Relaxed structures: PtN2O2

A uniaxial stress strained PtN2O2 along [1-100]. Positive strain is tensile. Indices refer to the conventional cell of the ordered crystal (R-3m). The atoms and the rest of the lattice relaxed, so that the only stress is the imposed one.

PtN2O2 (R-3m), relaxed in vdW-DF-cx (SIESTA):
{"group": "R-3m", "cell": {"a": 3.139, "c": 23.621}, "sites": [["N", "6c", 0, 0, 0.476], ["O", "6c", 0, 0, 0.2933], ["Pt", "3a", 0, 0, 0]]}

PtN2O2 (R-3m), -2.4% uniaxial strain along [1-100], relaxed in r2SCAN+D3(BJ) (VASP) (doubtful: two programs disagree under rev-vdW-DF2):
{"group": "C2/m", "cell": {"a": 5.318, "b": 3.165, "c": 8.215, "beta": 105.54}, "sites": [["N", "4i", 0.0159, 0.5, 0.5694], ["O", "4i", 0.2126, 0.5, 0.1192], ["Pt", "2a", 0, 0, 0]]}

PtN2O2 (R-3m), -2.4% uniaxial strain along [1-100], relaxed in rev-vdW-DF2 (VASP) (doubtful: two programs disagree under rev-vdW-DF2):
{"group": "C2/m", "cell": {"a": 5.355, "b": 3.187, "c": 8.264, "beta": 105.56}, "sites": [["N", "4i", 0.0167, 0.5, 0.5693], ["O", "4i", 0.2126, 0.5, 0.1189], ["Pt", "2a", 0, 0, 0]]}

PtN2O2 (R-3m), -1.2% uniaxial strain along [1-100], relaxed in r2SCAN+D3(BJ) (VASP) (doubtful: two programs disagree under rev-vdW-DF2):
{"group": "C2/m", "cell": {"a": 5.382, "b": 3.155, "c": 8.099, "beta": 103.16}, "sites": [["N", "4i", 0.0252, 0.5, 0.5702], ["O", "4i", 0.2056, 0.5, 0.1184], ["Pt", "2a", 0, 0, 0]]}

PtN2O2 (R-3m), -1.2% uniaxial strain along [1-100], relaxed in rev-vdW-DF2 (VASP) (doubtful: two programs disagree under rev-vdW-DF2):
{"group": "C2/m", "cell": {"a": 5.419, "b": 3.176, "c": 8.149, "beta": 103.22}, "sites": [["N", "4i", 0.0245, 0.5, 0.57], ["O", "4i", 0.2058, 0.5, 0.1182], ["Pt", "2a", 0, 0, 0]]}

PtN2O2 (R-3m), +1.2% uniaxial strain along [1-100], relaxed in r2SCAN+D3(BJ) (VASP) (doubtful: two programs disagree under rev-vdW-DF2):
{"group": "C2/m", "cell": {"a": 5.513, "b": 3.136, "c": 8.028, "beta": 103.2}, "sites": [["N", "4i", 0.0206, 0.5, 0.5708], ["O", "4i", 0.207, 0.5, 0.1172], ["Pt", "2a", 0, 0, 0]]}

PtN2O2 (R-3m), +1.2% uniaxial strain along [1-100], relaxed in rev-vdW-DF2 (VASP) (doubtful: two programs disagree under rev-vdW-DF2):
{"group": "C2/m", "cell": {"a": 5.551, "b": 3.158, "c": 8.079, "beta": 103.09}, "sites": [["N", "4i", 0.0215, 0.5, 0.5706], ["O", "4i", 0.2065, 0.5, 0.1169], ["Pt", "2a", 0, 0, 0]]}

PtN2O2 (R-3m), +2.4% uniaxial strain along [1-100], relaxed in r2SCAN+D3(BJ) (VASP) (doubtful: two programs disagree under rev-vdW-DF2):
{"group": "C2/m", "cell": {"a": 5.577, "b": 3.127, "c": 8.016, "beta": 104.14}, "sites": [["N", "4i", 0.0117, 0.5, 0.5706], ["O", "4i", 0.2104, 0.5, 0.1168], ["Pt", "2a", 0, 0, 0]]}

PtN2O2 (R-3m), +2.4% uniaxial strain along [1-100], relaxed in rev-vdW-DF2 (VASP) (doubtful: two programs disagree under rev-vdW-DF2):
{"group": "C2/m", "cell": {"a": 5.616, "b": 3.149, "c": 8.079, "beta": 104.36}, "sites": [["N", "4i", 0.0118, 0.5, 0.5703], ["O", "4i", 0.2108, 0.5, 0.1165], ["Pt", "2a", 0, 0, 0]]}

PtN2O2 (R-3m), +2.4% uniaxial strain along [1-100], relaxed in vdW-DF-cx (SIESTA):
{"group": "C2/m", "cell": {"a": 5.569, "b": 3.12, "c": 8.034, "beta": 105.81}, "sites": [["N", "4i", 0.0005, 0.5, 0.5706], ["O", "4i", 0.2167, 0.5, 0.1202], ["Pt", "2a", 0, 0, 0]]}

PtN2O2 (R-3m), +2.4% uniaxial strain along [1-100], other dimensions held, relaxed in r2SCAN+D3(BJ) (VASP) (doubtful: two programs disagree under rev-vdW-DF2):
{"group": "C2/m", "cell": {"a": 5.578, "b": 3.145, "c": 8.065, "beta": 103.33}, "sites": [["N", "4i", 0.0184, 0.5, 0.5704], ["O", "4i", 0.2071, 0.5, 0.1151], ["Pt", "2a", 0, 0, 0]]}

PtN2O2 (R-3m), +2.4% uniaxial strain along [1-100], other dimensions held, relaxed in rev-vdW-DF2 (VASP) (doubtful: two programs disagree under rev-vdW-DF2):
{"group": "C2/m", "cell": {"a": 5.617, "b": 3.167, "c": 8.119, "beta": 103.33}, "sites": [["N", "4i", 0.0185, 0.5, 0.5702], ["O", "4i", 0.2069, 0.5, 0.1147], ["Pt", "2a", 0, 0, 0]]}
